Crystal record: Zr4Fe2Pt2SbAs3 (C2)

This crystal was derived from Zr2FePtSb2 (I-42d) by replacing 75% of the Sb by As in an ordered pattern.

How was it computed?
HSE06: hybrid DFT (VASP), gave the structure
r2SCAN: meta-GGA DFT (VASP), relaxed for itself
MACE-MPA-0: machine-learned potential, relaxed for itself

Computing times, on virtual CPUs of a shared Intel Xeon server
Method | k-points | One run
HSE06 (VASP) | 3×3×3 | 24 min on 16 CPUs
r2SCAN (VASP) | 5×5×5 | 4.3 min on 4 CPUs
MS0 (VASP) | 5×5×5 | 14 min on 2 CPUs
MACE-MPA-0 | n/a | under 1 s on 1 CPU
One run is the wall time to compute the 12-atom cell from scratch, at fixed geometry with those k-points, plus any analysis of its bands, orbitals and charges, which differs between methods. Semilocal runs correct the energies, forces and stresses of HSE06 (VASP) for a coarse k-mesh, and a single run's time leaves them out.

The properties listed below are for a state with no moment on Fe. Spin-orbit coupling is left out of the properties listed below, though the crystal holds Pt and Sb. The HSE06 k-mesh is coarse, which can put its gap about 0.05 eV off.

Where are the atoms?
data_Zr4Fe2Pt2SbAs3
_symmetry_space_group_name_H-M 'C2'
_symmetry_Int_Tables_number 5
_cell_length_a 13.344
_cell_length_b 6.051
_cell_length_c 6.07
_cell_angle_alpha 90
_cell_angle_beta 116.66
_cell_angle_gamma 90
loop_
_atom_site_label
_atom_site_fract_x
_atom_site_fract_y
_atom_site_fract_z
Fe1 0.1259 0.1293 0.3713
Zr1 0.2468 0.3735 0.2672
Zr2 0 0.8931 0
Zr3 0 0.3645 0.5
As1 0.2501 0.3737 0.7317
As2 0 0.3554 0
Sb1 0 0.8896 0.5
Pt1 0.3728 0.1223 0.1198

What does the calculation predict?
Band gap (eV): HSE06 gives 1.51, r2SCAN gives 1.10
Formation energy (eV/atom): HSE06 gives −0.779, r2SCAN gives −0.854, MACE-MPA-0 gives −0.741
Volume per atom (Å³): HSE06 gives 18.25, r2SCAN gives 18.61, MACE-MPA-0 gives 18.63
Bulk modulus (GPa): MACE-MPA-0 gives 151

In HSE06 the gap is indirect.

What is known of its stability?
At 0 K, MACE-MPA-0 finds no imaginary vibration at the zone centre. Its HSE06 energy of mixing from Zr2FePtSb2 and Zr2FePtAs2 in the I-42d structure is +18 meV/atom.